Relaxed structures: MoCr3B4

The amount of W in MoCr3B4 was varied, by putting it in place of one Cr atom (site 2 of 2) in cells of 24 and 16 atoms. In each cell the atoms and the lattice relaxed.

W substituting for Cr (site 2 of 2) in MoCr3B4 (Amm2), 11.1% W, relaxed in PBEsol (VASP):
{"group": "Amm2", "cell": {"a": 5.926, "b": 8.978, "c": 8.024}, "sites": [["B", "2a", 0, 0, 0.5583], ["B", "2b", 0.5, 0, 0.5643], ["B", "4c", 0.2437, 0, 0.4353], ["B", "4d", 0, 0.1703, 0.0693], ["B", "4e", 0.5, 0.166, 0.0662], ["B", "8f", 0.2458, 0.1703, 0.9416], ["Cr", "4c", 0.2389, 0, 0.1437], ["Cr", "4d", 0, 0.1664, 0.3558], ["Cr", "8f", 0.2435, 0.1656, 0.6418], ["Mo", "2b", 0.5, 0, 0.8528], ["Mo", "4e", 0.5, 0.1663, 0.3505], ["W", "2a", 0, 0, 0.8494]]}

W substituting for Cr (site 2 of 2) in MoCr3B4 (Amm2), 16.7% W, relaxed in PBEsol (VASP):
16
Lattice="0 -1.5009 -4.032 -5.9416 0 0 0 6.0013 0.0008" pbc="T T T"
B -2.971 0.001 -3.508
B 0 -0.03 -3.48
B -2.971 2.998 -3.499
B 0 3.034 -3.532
Cr -4.507 1.48 -2.887
Cr -1.435 1.48 -2.887
Cr -4.486 4.513 -2.883
Cr -1.455 4.513 -2.883
Mo -2.971 0.003 -1.21
Cr 0 0.007 -1.153
Mo -2.971 3.002 -1.191
W 0 2.999 -1.216
B -4.482 1.466 -0.479
B -1.459 1.466 -0.479
B -4.47 4.535 -0.482
B -1.471 4.535 -0.482
